Relaxed structures: Ti2O3

Films of Ti2O3 with (100) faces were cut to different thicknesses. Each has the bulk's composition, and bare surfaces. The in-plane lattice was held at the bulk's, and all atoms relaxed.

Ti2O3 (Pnma), relaxed in PBEsol (Quantum ESPRESSO):
{"group": "Pnma", "cell": {"a": 7.781, "b": 2.818, "c": 8.08}, "sites": [["O", "4c", 0.0574, 0.75, 0.8753], ["O", "4c", 0.1209, 0.25, 0.4474], ["O", "4c", 0.2075, 0.75, 0.1911], ["Ti", "4c", 0.0296, 0.25, 0.6846], ["Ti", "4c", 0.1965, 0.25, 0.0183]]}

The (100) surface of Ti2O3 (Pnma), 3.9 Å film, relaxed in PBEsol (Quantum ESPRESSO):
10
Lattice="2.8186 0 0 0 8.0803 0 0 0 16.2298" pbc="T T F"
O 0.705 5.336 6.264
Ti 2.114 4.165 7.056
O 2.114 7.716 7.095
O 0.705 2.631 7.505
Ti 0.705 6.637 7.651
Ti 2.114 1.444 8.578
O 2.114 5.449 8.725
O 0.705 0.364 9.135
Ti 0.705 3.916 9.174
O 2.114 2.744 9.966

The (100) surface of Ti2O3 (Pnma), 7.8 Å film, relaxed in PBEsol (Quantum ESPRESSO):
20
Lattice="2.8186 0 0 0 8.0803 0 0 0 20.1202" pbc="T T F"
O 0.705 5.08 6.305
O 2.114 7.728 6.845
O 0.705 2.461 6.854
Ti 2.114 3.933 7.156
Ti 0.705 6.519 7.45
Ti 2.114 1.331 7.797
O 2.114 5.55 8.614
O 0.705 0.432 9.008
O 2.114 3.019 8.991
Ti 0.705 4.349 9.607
Ti 2.114 0.309 10.513
O 2.114 4.472 11.112
O 0.705 7.059 11.13
O 0.705 1.51 11.506
Ti 0.705 5.371 12.323
Ti 2.114 2.479 12.671
Ti 0.705 7.973 12.964
O 0.705 3.688 13.276
O 2.114 6.501 13.266
O 2.114 1.04 13.816

The (100) surface of Ti2O3 (Pnma), 11.7 Å film, relaxed in PBEsol (Quantum ESPRESSO):
30
Lattice="2.8186 0 0 0 8.0803 0 0 0 24.0106" pbc="T T F"
O 0.705 4.941 6.072
Ti 2.114 4.051 6.852
O 0.705 2.501 7.032
O 2.114 7.782 7.167
Ti 2.114 1.42 7.976
Ti 0.705 6.84 8.216
O 2.114 5.257 8.383
O 0.705 0.533 9.171
O 2.114 2.879 9.448
Ti 0.705 4.361 9.738
O 0.705 6.456 10.255
Ti 2.114 7.876 10.494
O 2.114 4.569 11.175
O 0.705 1.06 11.558
Ti 2.114 2.588 11.6
Ti 0.705 5.492 12.41
O 2.114 7.02 12.453
O 0.705 3.512 12.836
Ti 0.705 0.204 13.517
O 2.114 1.624 13.756
Ti 2.114 3.719 14.272
O 0.705 5.201 14.562
O 2.114 7.548 14.839
O 0.705 2.823 15.628
Ti 2.114 1.24 15.795
Ti 0.705 6.66 16.035
O 0.705 0.298 16.844
O 2.114 5.579 16.979
Ti 0.705 4.029 17.159
O 2.114 3.139 17.939

The (100) surface of Ti2O3 (Pnma), 15.6 Å film, relaxed in PBEsol (Quantum ESPRESSO):
40
Lattice="2.8186 0 0 0 8.0803 0 0 0 27.901" pbc="T T F"
O 0.705 5.044 6.449
O 0.705 2.419 6.892
O 2.114 7.694 7.044
Ti 2.114 3.969 7.101
Ti 2.114 1.335 7.82
Ti 0.705 6.77 8.097
O 2.114 5.312 8.516
O 0.705 0.524 9.064
O 2.114 2.974 9.074
Ti 0.705 4.348 9.673
O 0.705 6.467 10.284
Ti 2.114 7.907 10.435
O 2.114 4.459 11.133
O 0.705 1.046 11.493
Ti 2.114 2.558 11.792
Ti 0.705 5.539 12.271
O 2.114 7.077 12.412
O 0.705 3.628 12.983
Ti 0.705 0.165 13.508
O 2.114 1.566 13.592
O 0.705 5.606 14.309
Ti 2.114 4.205 14.393
O 2.114 7.669 14.918
O 0.705 3.037 15.489
Ti 2.114 1.499 15.63
Ti 0.705 6.598 16.108
O 2.114 5.086 16.408
O 0.705 0.419 16.768
Ti 0.705 3.867 17.466
O 2.114 2.427 17.617
Ti 2.114 0.308 18.228
O 2.114 4.564 18.837
O 0.705 7.015 18.827
O 0.705 1.272 19.385
Ti 2.114 2.73 19.804
Ti 0.705 5.376 20.081
Ti 0.705 8.009 20.8
O 0.705 3.654 20.857
O 2.114 6.459 21.009
O 2.114 1.004 21.452
